Relaxed structures: Cu2Al3

One point defect at a time was put into Cu2Al3: Cu vacancy; C interstitial; H interstitial. The perfect cell has 30 atoms. Its lattice was held, and the atoms relaxed.

A neutral Cu vacancy in Cu2Al3 (P-3m1), 30-atom cell, relaxed in PBE (VASP):
{"group": "P31m", "cell": {"a": 7.177, "c": 10.091}, "sites": [["Al", "1a", 0, 0, 0.189], ["Al", "1a", 0, 0, 0.6639], ["Al", "2b", "1/3", "2/3", 0.1772], ["Al", "2b", "1/3", "2/3", 0.6775], ["Al", "3c", 0, 0.3286, 0.3261], ["Al", "3c", 0, 0.3327, 0.8236], ["Al", "3c", 0, 0.6672, 0.0003], ["Al", "3c", 0, 0.6865, 0.4934], ["Cu", "1a", 0, 0, 0.9188], ["Cu", "2b", "1/3", "2/3", 0.4238], ["Cu", "2b", "1/3", "2/3", 0.9221], ["Cu", "3c", 0, 0.3327, 0.0807], ["Cu", "3c", 0, 0.3414, 0.578]]}

A neutral C interstitial in Cu2Al3 (P-3m1), 30-atom cell, relaxed in PBE (VASP):
31
Lattice="6.2157 0 -3.5886 0 0 -7.1773 0 10.0906 0" pbc="T T T"
Cu 4.156 0.81 -9.571
Al 4.188 8.295 -9.552
Cu 5.982 4.481 -8.517
Al 6.205 1.659 -8.388
Cu 2.123 9.292 -8.358
Al 2.095 1.76 -8.296
Cu 2.057 4.25 -8.299
Al 4.101 5.14 -7.168
Al 4.217 10.059 -7.183
Al 0.039 10.059 -7.123
Cu 2.163 0.685 -6.003
Cu 2.074 5.836 -6.004
Cu 6.204 5.836 -5.98
Al 2.137 8.276 -5.992
Al 2.119 3.198 -5.89
Al 4.23 1.76 -4.816
Cu 4.208 4.25 -4.847
Al 4.14 6.817 -4.778
Cu 4.19 9.292 -4.761
Al 0.075 6.857 -4.75
Cu 0.086 9.249 -4.743
C 1.061 3.152 -4.18
Al 2.116 0.015 -3.571
Al 2.008 4.849 -3.633
Al 6.21 5.14 -3.643
Al 0.11 3.198 -2.41
Al 4.104 3.253 -2.423
Cu 4.091 5.809 -2.431
Cu 0.033 0.685 -2.315
Al 0.03 8.276 -2.343
Al 2.083 6.817 -1.215

A neutral H interstitial in Cu2Al3 (P-3m1), 30-atom cell, relaxed in PBE (VASP):
{"group": "P31m", "cell": {"a": 7.177, "c": 10.091}, "sites": [["Al", "1a", 0, 0, 0.0016], ["Al", "1a", 0, 0, 0.4963], ["Al", "2b", "1/3", "2/3", 0.5025], ["Al", "2b", "1/3", "2/3", 0], ["Al", "3c", 0, 0.336, 0.6761], ["Al", "3c", 0, 0.3379, 0.1758], ["Al", "3c", 0, 0.6685, 0.8238], ["Al", "3c", 0, 0.6731, 0.3234], ["Cu", "3c", 0, 0.3336, 0.9201], ["Cu", "3c", 0, 0.3443, 0.4229], ["Cu", "3c", 0, 0.6688, 0.0796], ["Cu", "3c", 0, 0.6691, 0.5773], ["H", "1a", 0, 0, 0.3242]]}
